Relaxed structures from a DFT study of interstitial Cu in MoTe2 (P63/mmc)

They can include metastable forms and reference structures, such as a clean host or a free molecule. Learned potentials proposed many of the starting structures, and made any amorphous part.

A periodic cell (CuMo18Te36, charge +1), relaxed in r2SCAN+rVV10:
55
Lattice="10.6266 0 0 5.3133 9.2029 0 0 0 14.1809" pbc="T T T"
Cu 3.521 2.037 0.587
Te 1.629 0.941 1.773
Te 5.45 0.956 1.765
Te 8.855 1.031 1.788
Te 7.103 4.102 1.777
Te 10.618 4.1 1.775
Te 3.552 4.243 1.762
Te 8.858 7.148 1.773
Te 5.318 7.155 1.788
Te 12.399 7.159 1.781
Mo 3.535 2.041 3.461
Mo 7.1 2.068 3.585
Mo 10.6 2.066 3.587
Mo 5.34 5.112 3.584
Mo 8.857 5.115 3.577
Mo 12.371 5.118 3.577
Mo 7.09 8.145 3.586
Mo 10.618 8.151 3.577
Mo 14.162 8.175 3.581
Te 1.806 1.042 5.32
Te 5.28 1.042 5.316
Te 3.543 4.053 5.317
Te 8.853 1.024 5.383
Te 7.098 4.099 5.388
Te 10.627 4.099 5.386
Te 5.313 7.154 5.383
Te 8.862 7.156 5.387
Te 12.396 7.157 5.383
Te 7.089 2.044 8.81
Te 10.618 2.042 8.809
Te 5.316 5.116 8.809
Te 8.856 5.113 8.839
Te 12.393 5.117 8.807
Te 7.078 8.172 8.809
Te 10.629 8.173 8.808
Te 14.166 8.177 8.835
Te 3.543 2.044 8.857
Mo 1.734 1.001 10.611
Mo 5.36 0.998 10.615
Mo 8.859 1.039 10.617
Mo 3.544 4.145 10.615
Mo 7.075 4.085 10.614
Mo 10.648 4.083 10.614
Mo 5.33 7.152 10.616
Mo 8.86 7.183 10.615
Mo 12.386 7.152 10.614
Te 3.54 2.043 12.307
Te 7.091 2.044 12.416
Te 10.619 2.041 12.415
Te 5.318 5.117 12.417
Te 8.856 5.111 12.394
Te 12.389 5.12 12.42
Te 7.077 8.173 12.416
Te 10.63 8.168 12.42
Te 14.165 8.175 12.398

A periodic cell (CuMo18Te36, charge -1), relaxed in r2SCAN+rVV10:
55
Lattice="10.6266 0 0 5.3133 9.2029 0 0 0 14.1809" pbc="T T T"
Cu 15.929 9.195 0.003
Te 1.765 1.02 1.78
Te 5.321 1.038 1.774
Te 8.868 1.022 1.782
Te 3.557 4.092 1.782
Te 7.077 4.091 1.803
Te 10.626 4.097 1.775
Te 5.31 7.176 1.778
Te 8.85 7.162 1.779
Te 12.396 7.167 1.797
Mo 7.07 2.041 3.599
Mo 3.564 2.053 3.591
Mo 10.624 2.053 3.578
Mo 5.304 5.108 3.602
Mo 8.861 5.114 3.578
Mo 12.401 5.091 3.573
Mo 7.082 8.179 3.581
Mo 10.605 8.203 3.574
Mo 14.172 8.187 3.586
Te 1.778 1.031 5.365
Te 5.317 1.028 5.388
Te 8.865 1.031 5.379
Te 3.551 4.093 5.386
Te 7.088 4.096 5.38
Te 10.63 4.098 5.375
Te 5.321 7.166 5.382
Te 8.861 7.159 5.375
Te 12.386 7.157 5.358
Te 3.554 2.046 8.816
Te 7.08 2.045 8.799
Te 10.62 2.036 8.793
Te 5.31 5.106 8.8
Te 8.85 5.107 8.795
Te 12.388 5.108 8.788
Te 7.075 8.172 8.796
Te 10.623 8.175 8.787
Te 14.163 8.172 8.809
Mo 1.769 1.017 10.589
Mo 5.336 1.002 10.6
Mo 8.858 1.025 10.595
Mo 3.539 4.112 10.601
Mo 7.079 4.09 10.596
Mo 10.634 4.093 10.572
Mo 12.376 7.148 10.583
Mo 5.317 7.151 10.597
Mo 8.869 7.162 10.575
Te 3.545 2.038 12.376
Te 7.09 2.043 12.395
Te 10.632 2.025 12.398
Te 5.313 5.107 12.398
Te 8.861 5.111 12.37
Te 12.381 5.107 12.392
Te 7.074 8.183 12.392
Te 10.619 8.164 12.399
Te 14.171 8.182 12.392

A periodic cell (CuMo18Te36, charge -1, atomic moments summing to 2 μB), relaxed in r2SCAN+rVV10:
55
Lattice="10.6266 0 0 5.3133 9.2029 0 0 0 14.1809" pbc="T T T"
Te 1.884 1.091 1.74
Te 8.743 1.093 1.729
Te 10.634 4.199 1.657
Te 5.314 7.024 1.73
Te 8.952 7.111 1.655
Te 12.322 7.115 1.653
Te 5.318 1.01 1.801
Te 3.532 4.101 1.801
Te 7.121 4.112 1.805
Cu 0.002 0.001 2.913
Mo 10.611 2.353 3.538
Mo 7.342 8.006 3.537
Mo 13.906 8.025 3.541
Mo 3.569 2.06 3.582
Mo 7.06 2.065 3.583
Mo 5.317 5.078 3.584
Mo 8.944 5.162 3.564
Mo 12.326 5.156 3.561
Mo 10.629 8.096 3.559
Te 1.734 1 5.25
Te 8.891 1.008 5.261
Te 5.316 7.192 5.262
Te 5.318 0.999 5.354
Te 3.521 4.106 5.357
Te 7.126 4.113 5.357
Te 10.637 4.169 5.45
Te 8.927 7.128 5.451
Te 12.342 7.127 5.455
Te 3.539 2.041 8.818
Te 7.083 2.042 8.818
Te 10.625 2.041 8.83
Te 5.311 5.112 8.818
Te 8.851 5.113 8.832
Te 12.399 5.113 8.829
Te 7.081 8.181 8.828
Te 10.625 8.181 8.834
Te 14.17 8.182 8.831
Mo 1.778 1.027 10.624
Mo 5.316 1.032 10.619
Mo 8.855 1.03 10.626
Mo 3.549 4.09 10.617
Mo 7.082 4.09 10.617
Mo 10.631 4.093 10.622
Mo 5.319 7.157 10.623
Mo 8.855 7.164 10.626
Mo 12.404 7.162 10.625
Te 3.544 2.047 12.417
Te 7.077 2.048 12.419
Te 10.625 2.045 12.419
Te 5.311 5.106 12.415
Te 8.848 5.107 12.413
Te 12.401 5.108 12.412
Te 7.08 8.18 12.42
Te 10.627 8.183 12.415
Te 14.17 8.18 12.418

A periodic cell (CuMo18Te36, atomic moments summing to 0.9 μB), relaxed in r2SCAN+rVV10:
55
Lattice="10.6266 0 0 5.3133 9.2029 0 0 0 14.1809" pbc="T T T"
Cu 3.521 2.024 0.584
Te 1.626 0.942 1.791
Te 5.441 0.956 1.783
Te 8.852 1.032 1.799
Te 7.117 4.114 1.76
Te 10.622 4.111 1.76
Te 3.549 4.232 1.767
Te 8.864 7.147 1.76
Te 5.317 7.15 1.793
Te 12.387 7.152 1.772
Mo 3.534 2.046 3.477
Mo 7.1 2.107 3.581
Mo 10.585 2.105 3.586
Mo 5.364 5.097 3.579
Mo 8.871 5.124 3.575
Mo 12.358 5.123 3.577
Mo 7.104 8.114 3.584
Mo 10.613 8.126 3.581
Mo 14.139 8.155 3.577
Te 1.787 1.034 5.312
Te 5.291 1.038 5.311
Te 3.546 4.061 5.316
Te 8.849 1.024 5.369
Te 7.116 4.11 5.398
Te 10.629 4.11 5.398
Te 5.311 7.147 5.371
Te 12.391 7.15 5.39
Te 8.867 7.15 5.4
Te 7.088 2.046 8.803
Te 10.621 2.044 8.803
Te 5.317 5.115 8.802
Te 8.857 5.115 8.841
Te 12.387 5.115 8.801
Te 7.079 8.174 8.803
Te 10.626 8.172 8.801
Te 14.164 8.178 8.843
Te 3.541 2.044 8.863
Mo 1.728 0.995 10.613
Mo 5.369 0.991 10.615
Mo 8.858 1.051 10.616
Mo 7.068 4.081 10.613
Mo 10.652 4.08 10.616
Mo 3.546 4.158 10.613
Mo 5.338 7.144 10.616
Mo 12.375 7.144 10.613
Mo 8.859 7.19 10.616
Te 3.544 2.045 12.303
Te 7.092 2.046 12.422
Te 10.622 2.043 12.422
Te 5.322 5.117 12.424
Te 8.855 5.112 12.391
Te 12.389 5.119 12.425
Te 7.078 8.173 12.424
Te 10.629 8.166 12.426
Te 14.164 8.176 12.388

A periodic cell (CuMo18Te36, atomic moments summing to 0.9 μB), relaxed in r2SCAN+rVV10:
55
Lattice="10.6266 0 0 5.3133 9.2029 0 0 0 14.1809" pbc="T T T"
Te 8.828 0.992 1.742
Te 10.606 4.065 1.738
Te 5.29 7.127 1.741
Te 8.84 7.127 1.74
Te 1.751 0.995 1.756
Te 5.289 1.01 1.752
Te 3.531 4.057 1.757
Te 7.05 4.053 1.763
Te 12.371 7.125 1.759
Mo 10.588 2.023 3.536
Mo 8.848 5.087 3.545
Mo 7.063 8.13 3.537
Mo 14.15 8.148 3.539
Mo 3.518 2.014 3.554
Mo 7.062 2.002 3.552
Mo 5.281 5.089 3.552
Mo 12.363 5.068 3.55
Mo 10.589 8.141 3.552
Te 1.739 0.987 5.327
Te 5.294 0.989 5.345
Te 8.841 0.988 5.34
Te 3.52 4.063 5.346
Te 7.069 4.064 5.332
Te 10.604 4.06 5.343
Te 5.292 7.136 5.342
Te 8.837 7.126 5.343
Te 12.375 7.126 5.332
Te 3.526 2.005 8.778
Te 7.077 2.008 8.778
Te 10.612 2.012 8.777
Te 5.301 5.081 8.778
Te 8.853 5.082 8.784
Te 12.378 5.083 8.781
Te 7.069 8.146 8.781
Te 10.615 8.14 8.781
Te 14.157 8.145 8.778
Mo 1.751 0.991 10.57
Mo 5.307 0.987 10.567
Mo 8.859 0.989 10.568
Mo 3.53 4.06 10.564
Mo 7.084 4.061 10.567
Mo 10.622 4.054 10.581
Mo 5.306 7.136 10.568
Mo 8.848 7.131 10.581
Mo 12.391 7.13 10.58
Te 3.531 2.016 12.357
Te 7.066 2.018 12.364
Te 10.612 2.006 12.376
Te 5.304 5.061 12.365
Te 8.844 5.075 12.372
Te 12.391 5.077 12.372
Te 7.067 8.148 12.372
Te 10.617 8.15 12.375
Te 14.161 8.147 12.37
Cu 5.284 3.038 14.156

A periodic cell (CuMo18Te36, charge -1), relaxed in r2SCAN+rVV10:
55
Lattice="10.6266 0 0 5.3133 9.2029 0 0 0 14.1809" pbc="T T T"
Te 5.292 1.033 1.701
Te 8.826 1.029 1.695
Te 3.519 4.106 1.699
Te 10.605 4.122 1.7
Te 5.285 7.172 1.695
Te 8.843 7.17 1.692
Te 1.743 1.032 1.787
Te 7.067 4.105 1.768
Te 12.371 7.171 1.755
Mo 7.064 1.999 3.52
Mo 3.576 2.09 3.519
Mo 10.52 2.101 3.517
Mo 12.372 5.085 3.524
Mo 5.248 5.157 3.518
Mo 8.875 5.16 3.519
Mo 7.064 8.099 3.522
Mo 10.561 8.211 3.52
Mo 14.177 8.212 3.517
Te 1.738 1.038 5.194
Te 5.295 1.036 5.338
Te 8.826 1.027 5.34
Te 3.523 4.11 5.33
Te 7.067 4.104 5.273
Te 10.604 4.119 5.339
Te 5.282 7.164 5.34
Te 8.851 7.167 5.346
Te 12.376 7.176 5.287
Cu 1.785 1.025 7.649
Te 8.859 5.128 8.827
Te 12.382 5.131 8.84
Te 14.119 8.141 8.788
Te 10.622 8.166 8.833
Te 7.094 2.044 8.911
Te 3.678 2.12 8.852
Te 10.481 2.106 8.866
Te 5.28 5.132 8.859
Te 7.065 8.04 8.873
Mo 1.776 1.04 10.552
Mo 7.108 4.18 10.65
Mo 10.619 4.169 10.65
Mo 12.398 7.168 10.649
Mo 8.855 0.877 10.656
Mo 5.325 0.961 10.658
Mo 3.514 4.143 10.659
Mo 8.913 7.124 10.656
Mo 5.198 7.173 10.653
Te 3.516 2.034 12.399
Te 7.102 2.049 12.401
Te 10.628 2.035 12.373
Te 7.068 8.201 12.368
Te 5.291 5.129 12.451
Te 8.86 5.121 12.483
Te 12.381 5.124 12.464
Te 14.129 8.137 12.519
Te 10.624 8.166 12.477

A periodic cell (CuMo38Te76, charge -1), relaxed in r2SCAN+rVV10:
115
Lattice="-12.3977 -9.2029 0 -14.1688 6.1353 0 -7.0844 0 -14.1809" pbc="T T T"
Cu -7.096 -0.006 -14.177
Te -17.711 -8.181 -12.409
Te -26.568 -5.105 -12.418
Te -23.031 -5.11 -12.41
Te -19.484 -5.114 -12.416
Te -15.937 -5.107 -12.418
Te -28.337 -2.037 -12.414
Te -24.799 -2.038 -12.425
Te -21.254 -2.045 -12.418
Te -17.709 -2.044 -12.422
Te -14.162 -2.035 -12.419
Te -10.619 -2.038 -12.411
Te -26.565 1.03 -12.418
Te -23.017 1.026 -12.412
Te -19.484 1.027 -12.417
Te -15.939 1.03 -12.422
Te -12.394 1.034 -12.42
Te -8.852 1.023 -12.409
Te -21.25 4.103 -12.405
Te -17.713 4.096 -12.415
Mo -19.48 -7.153 -10.609
Mo -15.922 -7.138 -10.599
Mo -28.34 -4.084 -10.619
Mo -24.8 -4.075 -10.619
Mo -21.255 -4.09 -10.618
Mo -17.709 -4.09 -10.622
Mo -14.167 -4.081 -10.62
Mo -26.562 -1.016 -10.619
Mo -23.028 -1.023 -10.622
Mo -19.479 -1.018 -10.622
Mo -15.938 -1.015 -10.625
Mo -12.392 -1.006 -10.62
Mo -8.853 -1.016 -10.605
Mo -24.794 2.049 -10.618
Mo -21.247 2.037 -10.596
Mo -17.711 2.049 -10.62
Mo -14.166 2.047 -10.621
Mo -10.641 2.057 -10.596
Mo -19.478 5.117 -10.605
Te -17.702 -8.17 -8.814
Te -23.034 -5.101 -8.815
Te -19.482 -5.103 -8.819
Te -15.934 -5.097 -8.816
Te -12.398 -5.106 -8.823
Te -28.33 -2.041 -8.817
Te -24.796 -2.038 -8.819
Te -21.254 -2.04 -8.826
Te -17.708 -2.042 -8.828
Te -14.167 -2.035 -8.827
Te -10.631 -2.043 -8.817
Te -23.026 1.019 -8.82
Te -19.475 1.02 -8.818
Te -15.94 1.027 -8.826
Te -12.405 1.029 -8.812
Te -8.857 1.032 -8.809
Te -21.252 4.092 -8.808
Te -17.703 4.088 -8.814
Te -14.17 4.093 -8.824
Te -19.481 -7.16 -5.356
Te -15.949 -7.155 -5.366
Te -12.399 -7.16 -5.372
Te -24.795 -4.099 -5.371
Te -21.247 -4.097 -5.368
Te -17.712 -4.094 -5.354
Te -14.176 -4.088 -5.362
Te -10.625 -4.087 -5.359
Te -23.02 -1.025 -5.362
Te -19.484 -1.033 -5.353
Te -15.943 -1.025 -5.352
Te -12.398 -1.027 -5.354
Te -8.855 -1.029 -5.361
Te -5.322 -1.027 -5.364
Te -21.254 2.039 -5.357
Te -17.717 2.029 -5.365
Te -14.169 2.036 -5.361
Te -10.617 2.034 -5.365
Te -15.949 5.102 -5.367
Mo -14.173 -8.184 -3.576
Mo -23.011 -5.124 -3.583
Mo -19.485 -5.114 -3.559
Mo -15.94 -5.117 -3.56
Mo -12.405 -5.105 -3.583
Mo -8.857 -5.117 -3.562
Mo -24.799 -2.052 -3.574
Mo -21.259 -2.061 -3.56
Mo -17.713 -2.052 -3.555
Mo -7.089 -2.051 -3.561
Mo -14.172 -2.049 -3.558
Mo -10.623 -2.044 -3.558
Mo -19.484 1.014 -3.56
Mo -15.942 1.023 -3.559
Mo -12.397 1.023 -3.562
Mo -8.851 1.008 -3.561
Mo -5.311 1.016 -3.561
Mo -17.731 4.07 -3.582
Mo -14.171 4.085 -3.572
Te -15.938 -7.163 -1.765
Te -12.402 -7.172 -1.774
Te -24.801 -4.09 -1.77
Te -21.257 -4.101 -1.759
Te -17.712 -4.097 -1.758
Te -14.167 -4.094 -1.762
Te -10.634 -4.094 -1.768
Te -7.086 -4.097 -1.762
Te -23.032 -1.03 -1.768
Te -19.489 -1.032 -1.76
Te -15.942 -1.023 -1.757
Te -12.397 -1.023 -1.762
Te -8.852 -1.03 -1.755
Te -5.315 -1.03 -1.766
Te -17.715 2.039 -1.762
Te -14.168 2.047 -1.764
Te -10.62 2.043 -1.77
Te -7.083 2.038 -1.762
Te -15.943 5.112 -1.775

A periodic cell (CuMo38Te76, atomic moments summing to 0.8 μB), relaxed in r2SCAN+rVV10:
115
Lattice="-12.3977 -9.2029 0 -14.1688 6.1353 0 -7.0844 0 -14.1809" pbc="T T T"
Cu -30.106 -1.041 -13.606
Te -17.841 -8.262 -12.426
Te -26.541 -5.144 -12.414
Te -23.017 -5.112 -12.41
Te -19.491 -5.103 -12.435
Te -15.929 -4.96 -12.442
Te -28.189 -2.127 -12.432
Te -24.751 -2.045 -12.413
Te -21.241 -2.042 -12.405
Te -17.717 -2.024 -12.412
Te -14.135 -2.022 -12.415
Te -10.607 -2.046 -12.409
Te -26.534 1.035 -12.43
Te -23.009 1.016 -12.408
Te -19.479 1.021 -12.411
Te -15.933 1.014 -12.411
Te -12.385 1.017 -12.408
Te -8.877 1.026 -12.411
Te -21.258 4.057 -12.414
Te -17.702 4.065 -12.436
Mo -15.926 -7.152 -10.722
Mo -19.504 -7.123 -10.618
Mo -28.334 -4.138 -10.623
Mo -24.786 -4.09 -10.613
Mo -21.239 -4.093 -10.612
Mo -17.736 -4.084 -10.622
Mo -14.126 -4.075 -10.623
Mo -26.523 -0.999 -10.62
Mo -23.006 -1.023 -10.603
Mo -19.471 -1.012 -10.605
Mo -15.922 -1.03 -10.614
Mo -12.374 -1.022 -10.606
Mo -8.839 -1.022 -10.612
Mo -24.78 2.048 -10.612
Mo -21.247 2.038 -10.604
Mo -17.703 2.046 -10.617
Mo -14.155 2.031 -10.607
Mo -10.626 2.054 -10.605
Mo -19.464 5.064 -10.62
Te -17.678 -8.171 -8.882
Te -15.928 -5.141 -8.877
Te -28.351 -2.038 -8.881
Te -23.017 -5.106 -8.811
Te -19.476 -5.109 -8.802
Te -12.382 -5.109 -8.81
Te -24.786 -2.046 -8.809
Te -21.241 -2.048 -8.807
Te -17.701 -2.05 -8.815
Te -14.152 -2.049 -8.811
Te -10.607 -2.047 -8.812
Te -23.014 1.021 -8.803
Te -19.47 1.025 -8.807
Te -15.935 1.013 -8.815
Te -12.386 1.017 -8.802
Te -8.847 1.027 -8.812
Te -21.241 4.086 -8.81
Te -17.699 4.078 -8.808
Te -14.16 4.079 -8.813
Te -19.48 -7.167 -5.356
Te -15.945 -7.163 -5.356
Te -12.416 -7.165 -5.37
Te -24.804 -4.111 -5.366
Te -21.249 -4.109 -5.368
Te -17.709 -4.099 -5.353
Te -14.172 -4.096 -5.355
Te -10.636 -4.085 -5.366
Te -19.47 -1.027 -5.367
Te -15.937 -1.03 -5.354
Te -12.399 -1.024 -5.355
Te -8.855 -1.023 -5.351
Te -5.312 -1.024 -5.355
Te -17.71 2.038 -5.351
Te -14.174 2.035 -5.354
Te -10.629 2.039 -5.353
Te -21.245 2.05 -5.368
Te -15.946 5.106 -5.351
Te -23.026 -1.03 -5.342
Mo -14.177 -8.184 -3.556
Mo -23.027 -5.115 -3.56
Mo -19.484 -5.125 -3.558
Mo -15.941 -5.122 -3.554
Mo -12.395 -5.125 -3.563
Mo -8.856 -5.077 -3.571
Mo -24.837 -2.074 -3.572
Mo -21.22 -2.075 -3.57
Mo -17.709 -2.052 -3.557
Mo -14.168 -2.052 -3.556
Mo -7.082 -2.05 -3.557
Mo -10.632 -2.048 -3.557
Mo -19.488 1.013 -3.561
Mo -15.942 1.011 -3.553
Mo -12.403 1.017 -3.555
Mo -8.856 1.019 -3.555
Mo -5.315 1.016 -3.554
Mo -17.716 4.081 -3.554
Mo -14.173 4.076 -3.556
Te -23.027 -1.029 -1.874
Te -15.945 -7.163 -1.753
Te -12.41 -7.164 -1.761
Te -24.804 -4.105 -1.76
Te -21.25 -4.104 -1.76
Te -17.71 -4.098 -1.757
Te -14.165 -4.099 -1.76
Te -10.633 -4.088 -1.761
Te -7.081 -4.088 -1.759
Te -19.473 -1.029 -1.761
Te -15.938 -1.032 -1.755
Te -12.4 -1.025 -1.755
Te -8.856 -1.026 -1.758
Te -5.314 -1.026 -1.755
Te -17.715 2.036 -1.758
Te -14.173 2.035 -1.753
Te -10.63 2.042 -1.758
Te -7.084 2.037 -1.755
Te -15.945 5.105 -1.758

A periodic cell (CuMo38Te76, charge +1), relaxed in r2SCAN+rVV10:
115
Lattice="-12.3977 -9.2029 0 -14.1688 6.1353 0 -7.0844 0 -14.1809" pbc="T T T"
Cu -30.111 -1.031 -13.606
Te -17.853 -8.262 -12.437
Te -26.553 -5.147 -12.417
Te -23.032 -5.109 -12.409
Te -19.504 -5.1 -12.439
Te -15.939 -4.955 -12.44
Te -28.198 -2.126 -12.439
Te -24.763 -2.042 -12.419
Te -21.251 -2.04 -12.412
Te -17.728 -2.019 -12.419
Te -14.145 -2.016 -12.417
Te -10.618 -2.04 -12.409
Te -26.543 1.037 -12.439
Te -23.019 1.019 -12.413
Te -19.488 1.021 -12.412
Te -15.939 1.014 -12.409
Te -12.397 1.022 -12.417
Te -8.892 1.03 -12.418
Te -21.267 4.062 -12.419
Te -17.71 4.063 -12.438
Mo -15.94 -7.158 -10.735
Mo -19.516 -7.129 -10.627
Mo -28.346 -4.133 -10.627
Mo -24.807 -4.083 -10.617
Mo -21.251 -4.087 -10.619
Mo -17.749 -4.077 -10.628
Mo -14.128 -4.076 -10.628
Mo -26.535 -0.994 -10.627
Mo -23.017 -1.022 -10.61
Mo -19.485 -1.017 -10.61
Mo -15.939 -1.035 -10.617
Mo -12.39 -1.009 -10.61
Mo -8.843 -1.015 -10.617
Mo -24.793 2.043 -10.618
Mo -21.257 2.041 -10.609
Mo -17.714 2.046 -10.619
Mo -14.16 2.032 -10.61
Mo -10.642 2.045 -10.61
Mo -19.473 5.071 -10.627
Te -17.688 -8.167 -8.89
Te -15.939 -5.14 -8.891
Te -28.361 -2.032 -8.89
Te -23.031 -5.105 -8.822
Te -19.488 -5.109 -8.813
Te -12.391 -5.108 -8.814
Te -24.797 -2.04 -8.815
Te -21.253 -2.045 -8.812
Te -17.713 -2.049 -8.816
Te -14.161 -2.047 -8.817
Te -10.616 -2.043 -8.821
Te -23.025 1.022 -8.811
Te -19.481 1.024 -8.812
Te -15.944 1.013 -8.822
Te -12.397 1.021 -8.8
Te -8.858 1.03 -8.817
Te -21.249 4.091 -8.815
Te -17.709 4.082 -8.812
Te -14.174 4.084 -8.817
Te -12.422 -7.162 -5.36
Te -24.811 -4.109 -5.359
Te -21.251 -4.107 -5.359
Te -10.64 -4.079 -5.358
Te -19.47 -1.025 -5.359
Te -21.25 2.055 -5.358
Te -19.483 -7.165 -5.343
Te -15.949 -7.16 -5.343
Te -17.711 -4.096 -5.339
Te -14.174 -4.093 -5.338
Te -23.031 -1.027 -5.324
Te -15.938 -1.028 -5.342
Te -12.402 -1.022 -5.341
Te -8.859 -1.022 -5.337
Te -5.315 -1.019 -5.344
Te -17.715 2.042 -5.337
Te -14.178 2.038 -5.343
Te -10.632 2.042 -5.337
Te -15.95 5.11 -5.34
Mo -23.03 -5.104 -3.551
Mo -12.392 -5.123 -3.552
Mo -8.861 -5.063 -3.561
Mo -24.849 -2.076 -3.562
Mo -21.212 -2.075 -3.562
Mo -19.497 1.013 -3.551
Mo -14.18 -8.177 -3.544
Mo -19.489 -5.122 -3.547
Mo -15.943 -5.122 -3.542
Mo -17.71 -2.043 -3.546
Mo -14.169 -2.046 -3.542
Mo -10.637 -2.048 -3.544
Mo -7.081 -2.048 -3.545
Mo -15.944 1.014 -3.542
Mo -12.407 1.021 -3.543
Mo -8.856 1.023 -3.542
Mo -5.317 1.02 -3.541
Mo -17.721 4.09 -3.543
Mo -14.174 4.081 -3.546
Te -23.031 -1.027 -1.874
Te -14.167 -4.097 -1.751
Te -17.72 2.04 -1.752
Te -10.633 2.048 -1.751
Te -15.949 -7.16 -1.741
Te -12.415 -7.162 -1.749
Te -24.809 -4.103 -1.749
Te -21.252 -4.102 -1.75
Te -17.714 -4.094 -1.75
Te -10.635 -4.085 -1.747
Te -7.085 -4.085 -1.748
Te -19.475 -1.027 -1.748
Te -15.94 -1.027 -1.743
Te -12.402 -1.021 -1.742
Te -8.859 -1.023 -1.749
Te -5.317 -1.023 -1.742
Te -14.178 2.04 -1.744
Te -7.087 2.04 -1.742
Te -15.948 5.109 -1.749

A periodic cell (CuMo18Te36, charge +1), relaxed in r2SCAN+rVV10:
55
Lattice="10.6266 0 0 5.3133 9.2029 0 0 0 14.1809" pbc="T T T"
Te 1.802 1.032 1.695
Te 5.337 1.034 1.675
Te 8.9 1.034 1.687
Te 3.574 4.095 1.694
Te 7.122 4.112 1.687
Te 10.662 4.091 1.687
Te 5.359 7.161 1.681
Te 8.884 7.16 1.689
Te 12.432 7.155 1.683
Mo 3.567 2.042 3.487
Mo 7.107 2.057 3.463
Mo 10.663 2.055 3.492
Mo 5.339 5.118 3.485
Mo 8.896 5.112 3.489
Mo 12.418 5.103 3.486
Mo 7.112 8.184 3.488
Mo 10.652 8.186 3.465
Mo 14.21 8.173 3.465
Te 1.807 1.03 5.283
Te 5.366 1.026 5.259
Te 8.865 1.018 5.25
Te 3.577 4.096 5.279
Te 7.119 4.097 5.274
Te 10.664 4.096 5.29
Te 5.345 7.164 5.28
Te 8.899 7.169 5.276
Te 12.434 7.184 5.257
Cu 7.109 0.014 7.061
Te 7.107 2.047 8.848
Te 3.571 2.063 8.832
Te 10.643 2.059 8.83
Te 5.339 5.131 8.828
Te 8.878 5.131 8.823
Te 12.425 5.132 8.832
Te 7.109 8.198 8.821
Te 10.672 8.21 8.858
Te 14.176 8.204 8.853
Mo 1.8 1.039 10.619
Mo 8.888 1.049 10.641
Mo 5.338 1.054 10.644
Mo 3.575 4.114 10.625
Mo 7.12 4.12 10.623
Mo 10.651 4.115 10.619
Mo 5.354 7.184 10.621
Mo 8.877 7.177 10.617
Mo 12.432 7.168 10.646
Te 3.556 2.066 12.424
Te 7.111 2.074 12.428
Te 10.658 2.067 12.419
Te 5.343 5.134 12.416
Te 8.879 5.134 12.417
Te 12.421 5.116 12.426
Te 7.112 8.197 12.417
Te 10.643 8.192 12.423
Te 14.205 8.195 12.427

A periodic cell (CuMo18Te36, charge +1), relaxed in HSE06:
55
Lattice="10.6266 0 0 5.3133 9.2029 0 0 0 14.1809" pbc="T T T"
Cu 3.521 2.037 0.587
Te 1.628 0.94 1.795
Te 5.449 0.955 1.787
Te 8.854 1.03 1.81
Te 7.102 4.101 1.799
Te 10.617 4.099 1.797
Te 3.551 4.242 1.784
Te 8.857 7.147 1.795
Te 5.317 7.155 1.81
Te 12.398 7.159 1.803
Mo 3.536 2.041 3.461
Mo 7.1 2.069 3.585
Mo 10.6 2.067 3.588
Mo 5.341 5.112 3.584
Mo 8.858 5.115 3.577
Mo 12.372 5.118 3.577
Mo 7.09 8.145 3.586
Mo 10.618 8.152 3.577
Mo 14.163 8.176 3.581
Te 1.805 1.042 5.299
Te 5.279 1.041 5.295
Te 3.542 4.052 5.295
Te 8.852 1.023 5.362
Te 7.098 4.099 5.366
Te 10.626 4.099 5.364
Te 5.312 7.154 5.362
Te 8.861 7.155 5.365
Te 12.396 7.156 5.361
Te 7.089 2.045 8.832
Te 10.619 2.043 8.831
Te 5.317 5.116 8.831
Te 12.394 5.118 8.829
Te 7.079 8.172 8.83
Te 10.63 8.174 8.83
Te 3.544 2.045 8.879
Te 8.857 5.114 8.861
Te 14.167 8.177 8.857
Mo 1.733 1 10.611
Mo 5.359 0.997 10.615
Mo 8.858 1.039 10.617
Mo 3.543 4.145 10.615
Mo 7.074 4.085 10.614
Mo 10.648 4.083 10.614
Mo 5.329 7.151 10.616
Mo 8.859 7.182 10.615
Mo 12.386 7.151 10.614
Te 3.541 2.044 12.285
Te 7.092 2.044 12.394
Te 10.62 2.041 12.393
Te 5.319 5.118 12.395
Te 8.857 5.112 12.373
Te 12.39 5.121 12.398
Te 7.078 8.173 12.394
Te 10.631 8.168 12.398
Te 14.166 8.176 12.376

A periodic cell (CuMo18Te36, net moment 1 μB), relaxed in HSE06:
55
Lattice="10.6266 0 0 5.3133 9.2029 0 0 0 14.1809" pbc="T T T"
Cu 3.474 2.003 0.579
Te 10.624 4.156 1.749
Te 5.423 0.965 1.807
Te 8.858 1.03 1.833
Te 7.116 4.106 1.807
Te 3.544 4.214 1.806
Te 5.319 7.149 1.826
Te 8.905 7.129 1.755
Te 12.39 7.154 1.773
Te 1.595 0.925 1.869
Mo 3.527 2.036 3.482
Mo 7.09 2.078 3.585
Mo 10.563 2.225 3.583
Mo 5.347 5.096 3.583
Mo 8.894 5.134 3.575
Mo 12.358 5.14 3.576
Mo 7.189 8.036 3.582
Mo 10.634 8.136 3.578
Mo 14.104 8.133 3.577
Te 1.74 1.008 5.253
Te 5.277 1.038 5.295
Te 8.861 1.023 5.332
Te 3.534 4.052 5.293
Te 5.313 7.152 5.338
Te 7.112 4.105 5.356
Te 10.63 4.156 5.407
Te 8.907 7.135 5.401
Te 12.391 7.153 5.383
Te 7.09 2.046 8.826
Te 10.618 2.044 8.825
Te 5.318 5.115 8.826
Te 12.398 5.12 8.828
Te 7.08 8.173 8.825
Te 10.633 8.175 8.828
Te 3.542 2.044 8.87
Te 8.856 5.113 8.869
Te 14.17 8.181 8.864
Mo 1.728 0.998 10.605
Mo 5.362 0.999 10.61
Mo 8.858 1.052 10.618
Mo 3.545 4.145 10.61
Mo 7.065 4.079 10.615
Mo 10.658 4.078 10.614
Mo 5.339 7.145 10.616
Mo 12.382 7.149 10.616
Mo 8.86 7.192 10.615
Te 3.537 2.041 12.281
Te 7.089 2.045 12.4
Te 10.623 2.041 12.397
Te 5.316 5.116 12.399
Te 8.857 5.112 12.365
Te 12.396 5.119 12.399
Te 7.079 8.177 12.396
Te 10.633 8.174 12.4
Te 14.171 8.179 12.371
